Relaxed structures: CuMnFe4O8

One point defect at a time was put into CuMnFe4O8: Cu-on-Fe antisite; Li interstitial. The perfect cell has 28 atoms. Its lattice was held, and the atoms relaxed.

A neutral Cu-on-Fe antisite in CuMnFe4O8 (F-43m), 28-atom cell, spin-polarized, relaxed in r2SCAN (doubtful):
28
Lattice="0 4.2342 4.2342 0 4.2342 -4.2342 -8.4685 0 0" pbc="T T T"
Cu -0.035 4.213 -4.213
O -5.194 3.269 -3.269
Cu -3.181 3.186 -3.186
Fe -5.296 5.299 -3.16
O -1.133 3.083 -3.083
O -7.317 5.379 -3.085
Mn -6.338 2.135 -2.135
Fe -3.168 1.079 -1.079
O -1.137 1.139 -1.139
O -3.075 3.075 -1.133
Fe -1.087 3.166 -1.082
Fe -7.399 5.303 -1.069
O -5.375 5.374 -1.14
O -7.317 7.319 -1.144
Fe -5.296 7.395 -1.064
O -5.204 0.962 -0.962
O -7.511 3.27 -0.963
O -0.97 5.205 -0.971
Cu -4.186 4.232 0.002
O -3.267 0.975 0.961
O -0.965 3.269 0.965
O -7.511 5.197 0.964
O -5.379 3.089 1.146
Fe -7.4 3.164 1.07
Fe -1.087 5.316 1.068
O -3.075 5.367 1.16
Mn -2.154 2.124 2.11
O -3.267 3.273 3.259

A neutral Cu-on-Fe antisite in CuMnFe4O8 (F-43m), 28-atom cell, spin-polarized, relaxed in PBEsol (doubtful):
28
Lattice="0 4.0402 4.0402 0 4.0402 -4.0402 -8.0804 0 0" pbc="T T T"
Cu -0.046 4.013 -4.013
O -5.078 3.196 -3.196
Cu -3.031 3.021 -3.021
O -0.967 2.836 -2.836
Mn -6.048 2.066 -2.066
Mn -2.074 6.041 -2.001
O -1.114 1.105 -1.105
O -5.184 5.185 -1.145
Fe -3.044 1.013 -1.013
O -2.842 2.877 -1.015
Fe -0.972 3.016 -0.967
Fe -7.081 5.052 -1.011
O -4.992 0.947 -0.947
O -7.126 3.131 -0.894
O -0.914 4.948 -0.908
Cu -3.997 4.094 -0.053
O -3.188 0.971 0.903
O -7.126 4.934 0.91
Fe -5.094 1.065 0.977
Fe -7.053 3.024 1.016
O -0.887 3.085 0.955
Fe -0.972 5.007 1.024
O -6.986 1.131 1.127
O -5.159 2.957 1.083
O -2.842 5.055 1.164
O -6.986 2.913 2.909
Fe -5.094 3.063 2.975
O -3.188 3.137 3.069

A neutral Li interstitial in CuMnFe4O8 (F-43m), 28-atom cell, spin-polarized, relaxed in r2SCAN:
29
Lattice="0 4.2342 4.2342 0 4.2342 -4.2342 -8.4685 0 0" pbc="T T T"
Cu -7.96 3.958 -3.744
Mn -2.198 6.135 -2.263
Mn -6.371 2.149 -2.095
O -1.217 1.189 -1.186
O -3.11 3.119 -1.202
O -5.373 5.393 -1.166
O -7.388 7.327 -1.115
Fe -1.104 3.147 -1.03
O -0.97 5.212 -0.97
Fe -7.386 5.313 -1.011
O -7.552 3.285 -0.922
Cu -4.259 4.22 -0.035
O -3.364 0.9 0.836
O -5.214 7.495 0.914
Fe -5.322 1.086 1.042
O -1.002 3.288 1.048
O -7.534 5.217 0.979
Fe -1.112 5.327 1.04
Fe -3.207 7.376 1.015
O -5.388 3.105 1.135
Fe -7.414 3.218 1.101
O -3.131 5.4 1.08
O -1.156 7.35 1.061
O -7.287 1.24 1.233
Fe -5.258 3.147 3.124
Fe -3.247 5.341 3.067
O -3.182 3.262 3.195
O -5.239 5.168 3.244
Li -1.139 3.601 3.268

A neutral Li interstitial in CuMnFe4O8 (F-43m), 28-atom cell, spin-polarized, relaxed in PBEsol (doubtful):
29
Lattice="0 4.0402 4.0402 0 4.0402 -4.0402 -8.0804 0 0" pbc="T T T"
Cu -7.708 3.84 -3.449
Mn -2.144 5.837 -2.159
Mn -6.088 2.084 -1.984
O -2.941 2.906 -1.197
O -1.155 1.153 -1.137
O -5.172 5.18 -1.133
O -6.99 7.01 -1.05
Fe -1.047 3.034 -0.983
O -0.929 4.983 -0.914
Fe -7.064 5.097 -0.945
O -7.194 3.168 -0.849
Cu -4.075 3.989 -0.083
O -3.184 0.805 0.745
Fe -3.082 6.998 0.936
O -4.976 7.177 0.886
Fe -5.047 1.046 0.997
O -0.955 3.101 0.972
O -7.216 5.014 0.958
Fe -1.061 5.034 1.002
O -2.95 5.12 1.023
O -5.184 2.953 1.109
Fe -7.082 3.125 1.051
O -1.16 6.929 1.104
O -6.898 1.276 1.213
Fe -3.064 5.037 2.899
Fe -5.047 3.041 3.005
O -3.1 3.082 3.03
Li -0.907 3.397 2.968
O -4.976 4.96 3.095
